Computed properties of Zn3CdGa2P2N8 (P1)

This crystal was modelled from Zn2InPN4 (Pmn21) by replacing 25% of the Zn by Cd in an ordered pattern, then replacing In by Ga.

The geometry is from HSE06 (420 eV cutoff). Values from r2SCAN and r2SCAN+SOC follow a separate relaxation.

Computing times, on virtual CPUs of a shared AMD EPYC server
Method | k-points | One run
HSE06 | 3×3×3 | 2.1 min on 1 CPU
r2SCAN | 4×4×5 | 1.9 min on 1 CPU
r2SCAN+SOC | 4×4×5 | 2.4 min on 2 CPUs
HISS | 3×3×3 | 1.9 min on 1 CPU
One run is the wall time to compute the 16-atom cell from scratch, at fixed geometry with those k-points, plus any analysis of its bands, orbitals and charges, which differs between methods. Semilocal runs correct the energies, forces and stresses of HSE06 and HISS for a coarse k-mesh, and a single run's time leaves them out.

The formation energy's elemental references include orthorhombic P. The HSE06 k-mesh is coarse, which can put its gap about 0.05 eV off.

Property | Method and value
Band gap (eV) | HSE06 gives 3.11, r2SCAN gives 2.12, r2SCAN+SOC gives 2.12
Formation energy (eV/atom) | HSE06 gives −0.412, r2SCAN gives −0.496, r2SCAN+SOC gives −0.496
Volume per atom (Å³) | HSE06 gives 11.05, r2SCAN gives 11.04, r2SCAN+SOC gives 11.04
Harmonic-mean electron mass (m_e) | r2SCAN gives 0.283

In HSE06 the gap is direct. The hybrid HISS in a DFT program disagrees on the band gap, giving 4.12 eV.

At 0 K, HSE06 finds no imaginary vibration at the zone centre.

Triclinic, P1 (No. 1), with a = 5.160 Å, b = 5.602 Å, c = 6.117 Å, α = 89.8°, β = 89.8°, γ = 89.7°
N (0.126, 0.602, 0.017), (0.625, 0.391, 0.499), (0.682, 0.339, 0.001), (0.182, 0.648, 0.484), (0.110, 0.210, 0.775), (0.572, 0.812, 0.725), (0.102, 0.180, 0.224), (0.603, 0.813, 0.276)
P (0.003, 0.334, 0.004), (0.496, 0.664, 0.497)
Cd (0.997, 0.839, 0.753)
Zn (0.502, 0.174, 0.748), (0.998, 0.832, 0.248), (0.502, 0.166, 0.252)
Ga (0.499, 0.642, 0.004), (0.002, 0.354, 0.495)